Relaxed structures: C9H4Cl3IO

Hydrostatic pressure was applied to C9H4Cl3IO. The atoms and the lattice relaxed at each pressure.

C9H4Cl3IO (P-1), relaxed in r2SCAN+D3(BJ):
{"group": "P-1", "cell": {"a": 4.197, "b": 10.338, "c": 13.106, "alpha": 72.33, "beta": 85.34, "gamma": 88.67}, "sites": [["C", "2i", 0.0055, 0.4168, 0.2703], ["C", "2i", 0.0402, 0.8126, 0.7369], ["C", "2i", 0.0975, 0.6741, 0.7795], ["C", "2i", 0.1115, 0.1401, 0.3578], ["C", "2i", 0.1629, 0.3706, 0.3641], ["C", "2i", 0.2017, 0.5944, 0.3798], ["C", "2i", 0.2085, 0.2305, 0.4081], ["C", "2i", 0.3801, 0.6657, 0.2798], ["C", "2i", 0.4741, 0.2756, 0.8045], ["Cl", "2i", 0.1555, 0.9281, 0.7985], ["Cl", "2i", 0.2909, 0.6114, 0.8952], ["Cl", "2i", 0.3753, 0.1693, 0.53], ["H", "2i", 0.0362, 0.4764, 0.7661], ["H", "2i", 0.0554, 0.3919, 0.6277], ["H", "2i", 0.1506, 0.0326, 0.3926], ["H", "2i", 0.265, 0.6323, 0.4445], ["I", "2i", 0.2451, 0.1889, 0.9462], ["O", "2i", 0.2751, 0.4516, 0.417]]}

C9H4Cl3IO (P-1), relaxed in rVV10:
{"group": "P-1", "cell": {"a": 4.164, "b": 10.284, "c": 13.052, "alpha": 72.26, "beta": 85.6, "gamma": 88.13}, "sites": [["C", "2i", 0.0059, 0.4174, 0.268], ["C", "2i", 0.0406, 0.8146, 0.7387], ["C", "2i", 0.0984, 0.6743, 0.7823], ["C", "2i", 0.1116, 0.1369, 0.3577], ["C", "2i", 0.1642, 0.3701, 0.3635], ["C", "2i", 0.2028, 0.598, 0.3796], ["C", "2i", 0.2091, 0.228, 0.4087], ["C", "2i", 0.3817, 0.6696, 0.2789], ["C", "2i", 0.4721, 0.2716, 0.8062], ["Cl", "2i", 0.1562, 0.9319, 0.8013], ["Cl", "2i", 0.2956, 0.6099, 0.9003], ["Cl", "2i", 0.3751, 0.1652, 0.5335], ["H", "2i", 0.036, 0.4742, 0.7692], ["H", "2i", 0.0583, 0.3877, 0.6278], ["H", "2i", 0.1502, 0.0279, 0.3934], ["H", "2i", 0.2692, 0.6348, 0.4455], ["I", "2i", 0.2385, 0.1851, 0.9501], ["O", "2i", 0.2789, 0.4518, 0.4174]]}

C9H4Cl3IO (P-1), relaxed in r2SCAN+D3(BJ)-ATM:
{"group": "P-1", "cell": {"a": 4.22, "b": 10.379, "c": 13.136, "alpha": 72.27, "beta": 85.34, "gamma": 88.89}, "sites": [["C", "2i", 0.0052, 0.4162, 0.2707], ["C", "2i", 0.0396, 0.8122, 0.7367], ["C", "2i", 0.0972, 0.6744, 0.779], ["C", "2i", 0.1122, 0.1408, 0.3575], ["C", "2i", 0.1625, 0.3705, 0.364], ["C", "2i", 0.2024, 0.5935, 0.3795], ["C", "2i", 0.2089, 0.2309, 0.4077], ["C", "2i", 0.3806, 0.6645, 0.2796], ["C", "2i", 0.474, 0.2768, 0.8045], ["Cl", "2i", 0.1546, 0.9273, 0.7982], ["Cl", "2i", 0.2903, 0.6121, 0.8943], ["Cl", "2i", 0.3764, 0.1701, 0.529], ["H", "2i", 0.0369, 0.4774, 0.7656], ["H", "2i", 0.0532, 0.3929, 0.628], ["H", "2i", 0.1517, 0.0338, 0.3922], ["H", "2i", 0.2658, 0.6312, 0.444], ["I", "2i", 0.2457, 0.1895, 0.9458], ["O", "2i", 0.2741, 0.4512, 0.4168]]}

C9H4Cl3IO (P-1), at 1.5 GPa, relaxed in r2SCAN+D3(BJ):
{"group": "P-1", "cell": {"a": 3.973, "b": 10.005, "c": 12.883, "alpha": 72.76, "beta": 85.06, "gamma": 86.97}, "sites": [["C", "2i", 0.0079, 0.4207, 0.2677], ["C", "2i", 0.0448, 0.8158, 0.7385], ["C", "2i", 0.1006, 0.6724, 0.7828], ["C", "2i", 0.1074, 0.1345, 0.3592], ["C", "2i", 0.1676, 0.372, 0.3642], ["C", "2i", 0.1923, 0.6017, 0.3821], ["C", "2i", 0.208, 0.2272, 0.4105], ["C", "2i", 0.3717, 0.6766, 0.2807], ["C", "2i", 0.4787, 0.2656, 0.8054], ["Cl", "2i", 0.1629, 0.9347, 0.801], ["Cl", "2i", 0.2969, 0.6064, 0.9017], ["Cl", "2i", 0.3701, 0.1635, 0.5365], ["H", "2i", 0.0301, 0.4687, 0.7705], ["H", "2i", 0.0802, 0.3868, 0.6247], ["H", "2i", 0.143, 0.0234, 0.3956], ["H", "2i", 0.2543, 0.6404, 0.4483], ["I", "2i", 0.2415, 0.1852, 0.95], ["O", "2i", 0.287, 0.455, 0.4175]]}

C9H4Cl3IO (P-1), at 1.5 GPa, relaxed in rVV10:
{"group": "P-1", "cell": {"a": 3.975, "b": 10.0, "c": 12.871, "alpha": 72.87, "beta": 85.05, "gamma": 86.36}, "sites": [["C", "2i", 0.0109, 0.4214, 0.266], ["C", "2i", 0.0459, 0.8163, 0.7397], ["C", "2i", 0.0999, 0.6719, 0.7847], ["C", "2i", 0.1061, 0.1329, 0.3588], ["C", "2i", 0.1701, 0.3716, 0.3635], ["C", "2i", 0.1964, 0.6042, 0.3823], ["C", "2i", 0.2082, 0.2258, 0.4105], ["C", "2i", 0.3752, 0.679, 0.2805], ["C", "2i", 0.4765, 0.2633, 0.8064], ["Cl", "2i", 0.1653, 0.9365, 0.8029], ["Cl", "2i", 0.2991, 0.6045, 0.9049], ["Cl", "2i", 0.3695, 0.1606, 0.5383], ["H", "2i", 0.0255, 0.4671, 0.7727], ["H", "2i", 0.078, 0.3831, 0.6241], ["H", "2i", 0.1397, 0.0209, 0.3957], ["H", "2i", 0.2614, 0.6415, 0.4496], ["I", "2i", 0.2355, 0.1835, 0.9526], ["O", "2i", 0.2921, 0.4548, 0.4177]]}

C9H4Cl3IO (P-1), at 1.5 GPa, relaxed in r2SCAN+D3(BJ)-ATM:
{"group": "P-1", "cell": {"a": 3.986, "b": 10.025, "c": 12.902, "alpha": 72.72, "beta": 85.07, "gamma": 87.07}, "sites": [["C", "2i", 0.0072, 0.4204, 0.2678], ["C", "2i", 0.0446, 0.8157, 0.7384], ["C", "2i", 0.1007, 0.6726, 0.7826], ["C", "2i", 0.1078, 0.1348, 0.359], ["C", "2i", 0.1668, 0.3719, 0.3641], ["C", "2i", 0.1925, 0.6013, 0.3817], ["C", "2i", 0.2079, 0.2274, 0.4102], ["C", "2i", 0.3719, 0.6759, 0.2804], ["C", "2i", 0.4788, 0.2662, 0.8055], ["Cl", "2i", 0.1622, 0.9344, 0.8008], ["Cl", "2i", 0.2969, 0.6068, 0.9013], ["Cl", "2i", 0.3704, 0.164, 0.5359], ["H", "2i", 0.0314, 0.4692, 0.7703], ["H", "2i", 0.079, 0.3869, 0.6251], ["H", "2i", 0.1438, 0.024, 0.3954], ["H", "2i", 0.2547, 0.64, 0.4478], ["I", "2i", 0.242, 0.1853, 0.9499], ["O", "2i", 0.2856, 0.4549, 0.4173]]}

C9H4Cl3IO (P-1), at 3 GPa, relaxed in r2SCAN+D3(BJ):
{"group": "P-1", "cell": {"a": 3.85, "b": 9.811, "c": 12.762, "alpha": 73.07, "beta": 84.72, "gamma": 86.04}, "sites": [["C", "2i", 0.0101, 0.4232, 0.2664], ["C", "2i", 0.0471, 0.8173, 0.7394], ["C", "2i", 0.102, 0.6712, 0.7844], ["C", "2i", 0.1054, 0.1317, 0.3595], ["C", "2i", 0.1717, 0.373, 0.364], ["C", "2i", 0.1863, 0.6059, 0.3838], ["C", "2i", 0.2088, 0.2257, 0.4113], ["C", "2i", 0.365, 0.6835, 0.2816], ["C", "2i", 0.4831, 0.2595, 0.8057], ["Cl", "2i", 0.1662, 0.9384, 0.8025], ["Cl", "2i", 0.3003, 0.6034, 0.9046], ["Cl", "2i", 0.3691, 0.1606, 0.5389], ["H", "2i", 0.0258, 0.4641, 0.7725], ["H", "2i", 0.095, 0.3846, 0.6223], ["H", "2i", 0.1385, 0.0186, 0.3966], ["H", "2i", 0.2466, 0.6451, 0.4509], ["I", "2i", 0.24, 0.1841, 0.952], ["O", "2i", 0.2957, 0.4572, 0.4175]]}

C9H4Cl3IO (P-1), at 3 GPa, relaxed in rVV10:
{"group": "P-1", "cell": {"a": 3.858, "b": 9.83, "c": 12.788, "alpha": 73.0, "beta": 84.79, "gamma": 85.9}, "sites": [["C", "2i", 0.0112, 0.4237, 0.2649], ["C", "2i", 0.0491, 0.8177, 0.7403], ["C", "2i", 0.1027, 0.6709, 0.7858], ["C", "2i", 0.1045, 0.1307, 0.359], ["C", "2i", 0.1728, 0.3729, 0.3633], ["C", "2i", 0.1886, 0.6081, 0.3834], ["C", "2i", 0.2091, 0.2248, 0.4109], ["C", "2i", 0.3678, 0.6858, 0.281], ["C", "2i", 0.4802, 0.2579, 0.807], ["Cl", "2i", 0.1717, 0.9399, 0.8033], ["Cl", "2i", 0.3038, 0.6023, 0.907], ["Cl", "2i", 0.3698, 0.1587, 0.5399], ["H", "2i", 0.0239, 0.4629, 0.7744], ["H", "2i", 0.0942, 0.3821, 0.6225], ["H", "2i", 0.1365, 0.0169, 0.3963], ["H", "2i", 0.2511, 0.6461, 0.4513], ["I", "2i", 0.233, 0.1829, 0.9547], ["O", "2i", 0.2986, 0.4572, 0.4175]]}

C9H4Cl3IO (P-1), at 3 GPa, relaxed in r2SCAN+D3(BJ)-ATM:
{"group": "P-1", "cell": {"a": 3.861, "b": 9.829, "c": 12.777, "alpha": 73.02, "beta": 84.75, "gamma": 86.15}, "sites": [["C", "2i", 0.0096, 0.423, 0.2665], ["C", "2i", 0.0469, 0.8172, 0.7394], ["C", "2i", 0.1021, 0.6714, 0.7842], ["C", "2i", 0.1058, 0.132, 0.3594], ["C", "2i", 0.171, 0.373, 0.364], ["C", "2i", 0.1866, 0.6055, 0.3835], ["C", "2i", 0.2087, 0.2259, 0.4111], ["C", "2i", 0.3655, 0.6829, 0.2814], ["C", "2i", 0.4828, 0.2601, 0.8059], ["Cl", "2i", 0.1659, 0.9381, 0.8023], ["Cl", "2i", 0.3003, 0.6037, 0.9043], ["Cl", "2i", 0.3693, 0.161, 0.5385], ["H", "2i", 0.0267, 0.4645, 0.7723], ["H", "2i", 0.0939, 0.3849, 0.6227], ["H", "2i", 0.1392, 0.0191, 0.3964], ["H", "2i", 0.2471, 0.6447, 0.4505], ["I", "2i", 0.24, 0.1842, 0.952], ["O", "2i", 0.2946, 0.457, 0.4174]]}

C9H4Cl3IO (P-1), at 6 GPa, relaxed in r2SCAN+D3(BJ):
{"group": "P-1", "cell": {"a": 3.699, "b": 9.577, "c": 12.587, "alpha": 73.32, "beta": 84.3, "gamma": 85.24}, "sites": [["C", "2i", 0.0131, 0.4268, 0.2649], ["C", "2i", 0.0527, 0.8187, 0.7405], ["C", "2i", 0.1016, 0.1287, 0.3599], ["C", "2i", 0.1053, 0.6692, 0.7862], ["C", "2i", 0.1782, 0.3745, 0.3638], ["C", "2i", 0.1789, 0.6107, 0.386], ["C", "2i", 0.2107, 0.2241, 0.4121], ["C", "2i", 0.3568, 0.6926, 0.2826], ["C", "2i", 0.4867, 0.2524, 0.8066], ["Cl", "2i", 0.1773, 0.9424, 0.8036], ["Cl", "2i", 0.3068, 0.5992, 0.9079], ["Cl", "2i", 0.3709, 0.1573, 0.5416], ["H", "2i", 0.0196, 0.4579, 0.7749], ["H", "2i", 0.1133, 0.3837, 0.6193], ["H", "2i", 0.1304, 0.0132, 0.3976], ["H", "2i", 0.2357, 0.6504, 0.4545], ["I", "2i", 0.2345, 0.1833, 0.9552], ["O", "2i", 0.3088, 0.46, 0.4176]]}

C9H4Cl3IO (P-1), at 6 GPa, relaxed in rVV10:
{"group": "P-1", "cell": {"a": 3.712, "b": 9.596, "c": 12.644, "alpha": 73.29, "beta": 84.28, "gamma": 85.1}, "sites": [["C", "2i", 0.0149, 0.4273, 0.2636], ["C", "2i", 0.0525, 0.8191, 0.7414], ["C", "2i", 0.1024, 0.1278, 0.359], ["C", "2i", 0.1045, 0.6691, 0.7874], ["C", "2i", 0.1797, 0.3745, 0.3628], ["C", "2i", 0.18, 0.6128, 0.3858], ["C", "2i", 0.2117, 0.2234, 0.4113], ["C", "2i", 0.3576, 0.6951, 0.2825], ["C", "2i", 0.4868, 0.2505, 0.8074], ["Cl", "2i", 0.1791, 0.9441, 0.8044], ["Cl", "2i", 0.3083, 0.5985, 0.9096], ["Cl", "2i", 0.3717, 0.1558, 0.5417], ["H", "2i", 0.0172, 0.4568, 0.7765], ["H", "2i", 0.1132, 0.3818, 0.6191], ["H", "2i", 0.1301, 0.0117, 0.3969], ["H", "2i", 0.2387, 0.6513, 0.455], ["I", "2i", 0.2304, 0.1829, 0.9571], ["O", "2i", 0.3119, 0.4601, 0.4172]]}

C9H4Cl3IO (P-1), at 6 GPa, relaxed in r2SCAN+D3(BJ)-ATM:
{"group": "P-1", "cell": {"a": 3.706, "b": 9.593, "c": 12.596, "alpha": 73.29, "beta": 84.34, "gamma": 85.35}, "sites": [["C", "2i", 0.0126, 0.4265, 0.2649], ["C", "2i", 0.0525, 0.8186, 0.7405], ["C", "2i", 0.1019, 0.1289, 0.3598], ["C", "2i", 0.1054, 0.6694, 0.7861], ["C", "2i", 0.1776, 0.3744, 0.3638], ["C", "2i", 0.1793, 0.6102, 0.3858], ["C", "2i", 0.2105, 0.2242, 0.412], ["C", "2i", 0.3574, 0.692, 0.2824], ["C", "2i", 0.4862, 0.2529, 0.8067], ["Cl", "2i", 0.1773, 0.9422, 0.8036], ["Cl", "2i", 0.3068, 0.5996, 0.9077], ["Cl", "2i", 0.3708, 0.1575, 0.5414], ["H", "2i", 0.0203, 0.4584, 0.7748], ["H", "2i", 0.1124, 0.384, 0.6196], ["H", "2i", 0.1312, 0.0136, 0.3975], ["H", "2i", 0.2365, 0.65, 0.4542], ["I", "2i", 0.2344, 0.1833, 0.9552], ["O", "2i", 0.308, 0.4598, 0.4175]]}
